Relaxed structures from a DFT study of Ru on Mo's site in MoS2 (R3m)

They can include metastable forms and reference structures, such as a clean host or a free molecule. Learned potentials proposed many of the starting structures, and made any amorphous part.

A periodic cell (Mo15RuS32, charge -1, net moment 1 μB), relaxed in DD-RSH-CAM:
48
Lattice="6.3508 -3.6667 -6.1949 0 7.3333 -6.1949 6.3508 3.6667 6.1949" pbc="T T T"
S 6.356 -1.716 -7.759
S 4.761 0.945 -7.738
S 7.944 0.947 -7.733
S 6.349 3.68 -7.73
S 4.744 6.409 -7.736
S 7.937 6.405 -7.745
Ru 6.438 -3.422 -6.197
Mo 4.77 -0.867 -6.199
Mo 7.943 -0.876 -6.197
Mo 3.185 1.839 -6.199
Mo 6.349 1.849 -6.2
Mo 9.525 1.848 -6.198
Mo 4.75 4.583 -6.199
Mo 7.945 4.584 -6.198
Mo 3.173 7.313 -6.196
Mo 6.341 7.313 -6.198
Mo 9.486 7.316 -6.195
S 11.246 6.458 -4.761
S 4.763 0.944 -4.661
S 7.943 0.948 -4.663
S 6.348 3.679 -4.667
S 1.511 6.402 -4.73
S 4.746 6.406 -4.658
S 6.355 -1.712 -4.636
S 3.187 3.65 -4.642
S 9.525 3.669 -4.647
S 7.935 6.402 -4.647
S 3.173 7.336 -1.555
S 9.538 7.316 -1.562
S 3.165 1.818 -1.533
S 6.348 1.818 -1.53
S 9.544 1.829 -1.528
S 4.753 4.563 -1.534
S 7.946 4.558 -1.533
S 6.351 7.277 -1.54
S 7.863 10.07 -1.47
S 4.892 10.127 -1.437
Mo 4.755 2.733 -0.002
Mo 7.944 2.728 -0.001
Mo 6.35 5.462 -0.001
Mo 7.946 8.137 -0.005
Mo 4.774 8.161 -0.004
S 3.167 1.819 1.532
S 6.348 1.815 1.527
S 9.545 1.83 1.527
S 4.751 4.562 1.532
S 7.949 4.558 1.531
S 6.352 7.28 1.533

A periodic cell (Mo15RuS32, charge -4), relaxed in DD-RSH-CAM:
48
Lattice="6.3508 -3.6667 -6.1949 0 7.3333 -6.1949 6.3508 3.6667 6.1949" pbc="T T T"
S 6.293 -1.767 -7.705
S 4.761 0.943 -7.743
S 7.925 0.908 -7.722
S 6.36 3.678 -7.693
S 1.603 6.317 -7.665
S 4.771 6.404 -7.722
S 7.945 6.413 -7.732
S 11.266 6.496 -7.564
Mo 7.911 -0.898 -6.175
Mo 6.347 1.824 -6.185
Mo 9.484 1.846 -6.18
Mo 3.22 1.86 -6.183
Mo 1.776 4.42 -6.179
Mo 10.957 4.519 -6.178
Mo 4.714 4.551 -6.181
Mo 7.999 4.572 -6.181
Mo 3.209 7.292 -6.169
Mo 6.358 7.298 -6.181
S 11.268 6.496 -4.783
S 6.361 3.675 -4.673
S 1.604 6.311 -4.683
S 6.293 -1.757 -4.647
S 4.768 0.944 -4.628
S 7.922 0.916 -4.64
S 9.485 3.637 -4.571
S 4.781 6.399 -4.629
S 7.944 6.41 -4.624
S 3.246 3.606 -4.545
S 3.134 7.298 -1.594
S 9.593 7.27 -1.624
S 3.141 1.806 -1.508
S 6.321 1.821 -1.504
S 9.482 1.852 -1.517
S 4.737 4.584 -1.509
S 7.926 4.602 -1.506
S 6.335 7.372 -1.461
Mo 9.472 0.045 0.021
Ru 0.249 0.165 0.019
Mo 4.73 2.743 0.017
Mo 7.907 2.758 0.019
Mo 11.017 2.837 0.012
Mo 6.325 5.51 0.022
S 6.322 1.819 1.538
S 4.735 4.584 1.546
S 7.932 4.603 1.545
S 6.335 7.376 1.497
S 3.146 1.813 1.555
S 9.488 1.856 1.555

A periodic cell (Mo15RuS32, charge -3, net moment 1 μB), relaxed in DD-RSH-CAM:
48
Lattice="6.3508 -3.6667 -6.1949 0 7.3333 -6.1949 6.3508 3.6667 6.1949" pbc="T T T"
S 1.783 6.303 -7.884
S 6.321 -1.711 -7.798
S 4.751 0.968 -7.762
S 7.944 0.97 -7.756
S 4.859 6.382 -7.781
S 3.195 3.655 -7.739
S 6.376 3.665 -7.74
S 9.544 3.698 -7.687
S 7.976 6.404 -7.704
S 11.275 6.539 -7.46
Mo 3.273 7.267 -6.273
Mo 7.907 -0.862 -6.248
Mo 6.349 1.843 -6.205
Mo 9.511 1.834 -6.185
Mo 3.194 1.856 -6.196
Mo 1.64 4.573 -6.21
Mo 4.794 4.576 -6.212
Mo 7.925 4.576 -6.168
Mo 6.361 7.317 -6.202
Mo 11.076 4.584 -6.085
Mo 9.462 7.321 -6.091
S 6.291 -1.87 -4.788
S 7.921 0.903 -4.666
S 3.201 3.678 -4.664
S 6.341 3.653 -4.654
S 1.653 6.422 -4.745
S 4.787 6.402 -4.673
S 4.767 0.954 -4.642
S 9.48 3.627 -4.613
S 7.876 6.393 -4.611
S 10.913 6.332 -4.455
S 3.186 1.846 -1.557
S 6.362 1.836 -1.532
S 9.507 1.798 -1.493
S 4.764 4.606 -1.522
S 7.929 4.597 -1.512
S 6.318 7.377 -1.486
Ru 0.543 0.188 -0.247
Mo 4.764 2.754 -0.016
Mo 7.928 2.755 0.016
Mo 11.051 2.854 -0.018
Mo 6.343 5.517 0.02
S 3.153 1.81 1.465
S 6.33 1.83 1.529
S 9.531 1.863 1.548
S 4.754 4.574 1.538
S 7.941 4.6 1.541
S 6.387 7.365 1.552

A periodic cell (Mo15RuS32, charge -2, net moment 2 μB), relaxed in DD-RSH-CAM:
48
Lattice="6.3508 -3.6667 -6.1949 0 7.3333 -6.1949 6.3508 3.6667 6.1949" pbc="T T T"
S 4.759 0.949 -7.759
S 1.738 6.353 -7.804
S 4.822 6.401 -7.751
S 7.936 0.929 -7.741
S 3.207 3.66 -7.74
S 6.372 3.664 -7.737
S 9.527 3.68 -7.722
S 7.956 6.416 -7.731
Mo 7.92 -0.892 -6.21
Mo 6.351 1.834 -6.202
Mo 9.512 1.836 -6.192
Mo 3.195 1.851 -6.201
Mo 1.648 4.573 -6.201
Mo 4.794 4.577 -6.203
Mo 7.941 4.586 -6.187
Mo 11.081 4.579 -6.157
Mo 3.249 7.302 -6.218
Mo 6.362 7.324 -6.198
S 6.303 -1.844 -4.721
S 7.926 0.912 -4.66
S 3.21 3.664 -4.664
S 6.36 3.658 -4.661
S 1.697 6.376 -4.658
S 4.801 6.402 -4.658
S 4.764 0.948 -4.644
S 9.504 3.658 -4.637
S 7.926 6.412 -4.637
S 11.102 6.44 -4.638
S 3.172 1.841 -1.536
S 6.345 1.838 -1.532
S 9.496 1.844 -1.522
S 12.665 1.849 -1.515
S 4.758 4.601 -1.527
S 7.93 4.606 -1.527
S 6.348 7.372 -1.511
S 11.219 -0.824 -1.402
Ru 0.393 0.049 -0.085
Mo 9.47 0.031 0.031
Mo 4.758 2.757 -0.005
Mo 7.92 2.766 0.004
Mo 11.041 2.832 -0.006
Mo 6.345 5.52 0.005
S 3.166 1.829 1.51
S 6.335 1.837 1.531
S 9.503 1.863 1.536
S 4.756 4.59 1.533
S 7.937 4.607 1.532
S 6.373 7.365 1.532

A periodic cell (Mo15RuS32, net moment 2 μB), relaxed in DD-RSH-CAM:
48
Lattice="6.3508 -3.6667 -6.1949 0 7.3333 -6.1949 6.3508 3.6667 6.1949" pbc="T T T"
S 6.371 -1.788 -7.712
S 4.766 0.93 -7.731
S 7.951 0.94 -7.741
S 3.181 3.674 -7.743
S 6.351 3.665 -7.73
S 4.775 6.409 -7.746
S 7.944 6.406 -7.735
S 11.106 6.39 -7.72
Mo 4.781 -0.893 -6.194
Mo 3.183 1.84 -6.197
Mo 6.361 1.835 -6.197
Mo 4.766 4.585 -6.199
Mo 7.944 4.575 -6.199
Mo 6.365 7.32 -6.198
Mo 9.529 7.305 -6.198
S 6.373 -1.792 -4.679
S 4.765 0.932 -4.66
S 7.951 0.939 -4.653
S 3.18 3.676 -4.655
S 6.353 3.665 -4.665
S 9.521 3.654 -4.655
S 4.775 6.406 -4.651
S 7.945 6.403 -4.662
S 11.108 6.388 -4.679
S 1.502 6.479 -4.743
S 1.504 -0.853 -1.46
S 6.37 1.826 -1.53
S 9.547 1.825 -1.532
S 3.187 1.852 -1.534
S 4.776 4.576 -1.535
S 7.954 4.576 -1.535
S 3.167 7.319 -1.548
S 6.354 7.317 -1.538
Mo 3.233 0.007 -0.003
Ru 12.564 0.084 -0.004
Mo 4.784 2.747 0
Mo 7.959 2.744 -0.001
Mo 1.625 2.801 -0.002
Mo 3.182 5.498 -0.003
Mo 6.365 5.485 -0.002
Mo 4.753 8.196 -0.006
Mo 7.945 8.219 -0.005
S 3.187 1.85 1.532
S 6.371 1.822 1.529
S 9.546 1.823 1.532
S 4.777 4.577 1.534
S 7.955 4.576 1.533
S 6.354 7.319 1.531

A periodic cell (Mo15RuS32, charge -1, net moment 3 μB), relaxed in DD-RSH-CAM:
48
Lattice="6.3508 -3.6667 -6.1949 0 7.3333 -6.1949 6.3508 3.6667 6.1949" pbc="T T T"
S 6.351 -1.822 -7.686
S 4.765 0.925 -7.722
S 7.938 0.925 -7.722
S 3.19 3.661 -7.722
S 6.351 3.66 -7.715
S 9.513 3.661 -7.722
S 1.583 6.424 -7.679
S 4.777 6.406 -7.723
S 7.926 6.406 -7.723
S 11.121 6.424 -7.679
Ru 6.353 -3.644 -6.181
Mo 4.738 -0.885 -6.177
Mo 7.966 -0.885 -6.177
Mo 3.187 1.836 -6.179
Mo 6.352 1.829 -6.18
Mo 9.517 1.836 -6.178
Mo 1.617 4.546 -6.178
Mo 11.088 4.546 -6.178
Mo 4.771 4.576 -6.18
Mo 7.934 4.576 -6.18
Mo 3.232 7.337 -6.178
Mo 6.353 7.321 -6.179
Mo 9.473 7.336 -6.178
S 6.352 -1.824 -4.669
S 1.583 6.423 -4.676
S 11.121 6.423 -4.676
S 4.767 0.926 -4.635
S 7.937 0.926 -4.635
S 3.192 3.661 -4.635
S 6.352 3.66 -4.644
S 9.512 3.661 -4.635
S 4.778 6.404 -4.634
S 7.926 6.404 -4.634
S 3.182 1.84 -1.514
S 6.351 1.83 -1.514
S 9.521 1.84 -1.513
S 4.763 4.586 -1.513
S 7.94 4.586 -1.513
S 6.351 7.337 -1.51
Mo 4.769 2.75 0.018
Mo 7.935 2.75 0.018
Mo 6.352 5.499 0.019
S 6.352 1.828 1.549
S 6.352 7.337 1.547
S 3.183 1.838 1.551
S 9.521 1.838 1.55
S 4.762 4.586 1.551
S 7.942 4.586 1.55

A periodic cell (Mo15RuS32, charge -2), relaxed in HSE06:
48
Lattice="6.3508 -3.6667 -6.1949 0 7.3333 -6.1949 6.3508 3.6667 6.1949" pbc="T T T"
S 4.755 0.96 -7.764
S 3.213 3.643 -7.76
S 6.296 -1.774 -7.713
S 7.925 0.925 -7.737
S 6.365 3.673 -7.732
S 9.521 3.67 -7.748
S 1.618 6.342 -7.723
S 4.767 6.404 -7.737
Mo 7.907 -0.884 -6.194
Mo 3.196 1.847 -6.2
Mo 6.342 1.84 -6.201
Mo 9.5 1.843 -6.199
Mo 4.772 4.574 -6.2
Mo 7.952 4.591 -6.199
Mo 3.189 7.294 -6.196
Mo 6.349 7.311 -6.198
S 11.274 6.503 -4.785
S 6.294 -1.773 -4.681
S 7.924 0.93 -4.658
S 6.363 3.671 -4.668
S 1.619 6.339 -4.673
S 4.769 6.401 -4.658
S 4.757 0.958 -4.638
S 3.212 3.643 -4.64
S 9.52 3.67 -4.648
S 7.946 6.412 -4.649
S 7.945 -0.919 -1.553
S 3.14 1.819 -1.525
S 6.324 1.821 -1.53
S 9.494 1.849 -1.534
S 4.737 4.569 -1.528
S 7.93 4.581 -1.528
S 6.35 7.307 -1.531
Mo 9.475 0.03 -0.002
Ru 0.255 0.139 -0.002
Mo 4.735 2.732 -0.001
Mo 7.911 2.746 0
Mo 11.031 2.853 -0.006
Mo 6.332 5.481 0.001
Mo 7.992 8.136 -0.005
Mo 4.754 8.191 -0.002
S 3.143 1.819 1.528
S 6.324 1.818 1.529
S 9.499 1.849 1.53
S 4.734 4.569 1.527
S 7.933 4.581 1.529
S 6.352 7.309 1.527
S 4.922 2.837 4.784

A periodic cell (Mo15RuS32, charge -2), relaxed in DD-RSH-CAM:
48
Lattice="6.3508 -3.6667 -6.1949 0 7.3333 -6.1949 6.3508 3.6667 6.1949" pbc="T T T"
S 4.755 0.959 -7.759
S 3.21 3.643 -7.756
S 6.292 -1.767 -7.71
S 7.924 0.93 -7.737
S 6.367 3.676 -7.73
S 9.529 3.675 -7.744
S 1.62 6.335 -7.719
S 4.769 6.401 -7.739
Mo 7.905 -0.879 -6.194
Mo 3.195 1.846 -6.2
Mo 6.342 1.841 -6.201
Mo 9.5 1.845 -6.198
Mo 4.77 4.575 -6.2
Mo 7.957 4.594 -6.199
Mo 3.192 7.289 -6.195
Mo 6.348 7.309 -6.198
S 11.285 6.507 -4.793
S 6.29 -1.765 -4.684
S 7.923 0.934 -4.658
S 6.365 3.674 -4.67
S 9.528 3.674 -4.652
S 1.621 6.332 -4.676
S 4.771 6.397 -4.655
S 7.954 6.418 -4.654
S 4.757 0.957 -4.643
S 3.21 3.643 -4.645
S 7.954 -0.914 -1.547
S 3.134 1.815 -1.523
S 6.319 1.819 -1.529
S 9.488 1.856 -1.536
S 4.732 4.565 -1.528
S 7.928 4.579 -1.527
S 6.35 7.295 -1.534
Mo 9.482 0.05 -0.002
Ru 0.276 0.152 -0.002
Mo 4.729 2.73 0
Mo 7.904 2.743 0
Mo 11.012 2.847 -0.006
Mo 6.327 5.474 0
Mo 7.973 8.121 -0.005
Mo 4.773 8.185 -0.003
S 3.138 1.814 1.527
S 6.319 1.816 1.528
S 9.492 1.856 1.531
S 4.729 4.564 1.528
S 7.931 4.579 1.527
S 6.352 7.297 1.529
S 4.934 2.842 4.791

A periodic cell (Mo15RuS32, charge +1, atomic moments summing to 0.9 μB), relaxed in r2SCAN+rVV10:
48
Lattice="6.3508 -3.6667 -6.1949 0 7.3333 -6.1949 6.3508 3.6667 6.1949" pbc="T T T"
S 4.767 0.903 -7.727
S 3.166 3.679 -7.724
S 6.341 3.66 -7.729
S 9.513 3.657 -7.733
S 7.922 6.407 -7.742
S 11.075 6.395 -7.741
Mo 4.779 -0.934 -6.177
Mo 3.177 1.832 -6.178
Mo 6.356 1.824 -6.177
Mo 9.528 1.827 -6.179
Mo 1.581 4.608 -6.177
Mo 4.761 4.591 -6.177
Mo 7.929 4.577 -6.177
Mo 11.092 4.584 -6.179
Mo 6.357 7.335 -6.179
Mo 9.51 7.309 -6.18
Ru 12.586 7.272 -6.178
S 6.38 -1.887 -4.663
S 1.555 6.471 -4.662
S 4.768 0.902 -4.627
S 7.941 0.917 -4.615
S 3.167 3.678 -4.628
S 6.342 3.659 -4.623
S 9.515 3.657 -4.623
S 4.771 6.418 -4.611
S 7.925 6.407 -4.615
S 11.075 6.394 -4.617
S 4.772 -0.915 -1.551
S 1.555 -0.863 -1.497
S 0.027 1.782 -1.497
S 6.366 1.837 -1.542
S 9.538 1.827 -1.537
S 3.207 1.852 -1.544
S 1.59 4.586 -1.547
S 4.773 4.592 -1.54
S 7.944 4.584 -1.536
S 6.351 7.344 -1.536
Mo 3.226 0.031 0.015
Mo 7.951 2.744 0.016
Mo 1.641 2.77 0.016
Mo 4.79 2.759 0.016
Mo 6.357 5.507 0.016
S 6.368 1.836 1.576
S 9.536 1.825 1.573
S 3.207 1.851 1.576
S 4.775 4.592 1.573
S 7.944 4.583 1.569
S 6.35 7.342 1.572
